Relaxed structures: TiAsCl

In strained TiAsCl, one Ti atom in 9 was replaced by Sc or V. All runs used one cell of 27 atoms, in which the atoms and the lattice normal to the strained plane relaxed.

TiAsCl (P3m1), under -1% of biaxial strain in the (0001) plane, relaxed in PBE+D3(BJ) (GPAW):
{"group": "P3m1", "cell": {"a": 3.422, "c": 5.921}, "sites": [["As", "1b", "1/3", "2/3", 0.2571], ["Cl", "1c", "2/3", "1/3", 0.7364], ["Ti", "1a", 0, 0, 0.0065]]}

Sc substituting for Ti in TiAsCl (P3m1), under -1% of biaxial strain in the (0001) plane, 1 in 9, relaxed in PBE+D3(BJ) (GPAW):
{"group": "R3m", "cell": {"a": 10.265, "c": 17.961}, "sites": [["As", "9b", 0.2211, 0.1105, 0.4192], ["As", "9b", 0.2217, 0.1108, 0.7542], ["As", "9b", 0.2217, 0.4434, 0.7523], ["Cl", "9b", 0.099, 0.5495, 0.5763], ["Cl", "9b", 0.1101, 0.555, 0.9139], ["Cl", "9b", 0.1105, 0.2211, 0.5808], ["Sc", "3a", 0, 0, 0.9874], ["Ti", "3a", 0, 0, 0.3351], ["Ti", "3a", 0, 0, 0.6706], ["Ti", "18c", 0.0013, 0.3335, 0.3362]]}

V substituting for Ti in TiAsCl (P3m1), under -1% of biaxial strain in the (0001) plane, 1 in 9, spin-polarized, relaxed in PBE+D3(BJ) (GPAW):
{"group": "R3m", "cell": {"a": 10.265, "c": 17.777}, "sites": [["As", "9b", 0.2181, 0.109, 0.0867], ["As", "9b", 0.2213, 0.4426, 0.0864], ["As", "9b", 0.2217, 0.4434, 0.4182], ["Cl", "9b", 0.1093, 0.2185, 0.9136], ["Cl", "9b", 0.1102, 0.5551, 0.245], ["Cl", "9b", 0.1106, 0.2211, 0.2458], ["Ti", "3a", 0, 0, 0.3358], ["Ti", "3a", 0, 0, 0.6674], ["Ti", "18c", 0.0002, 0.3344, 0.6671], ["V", "3a", 0, 0, 0.0072]]}
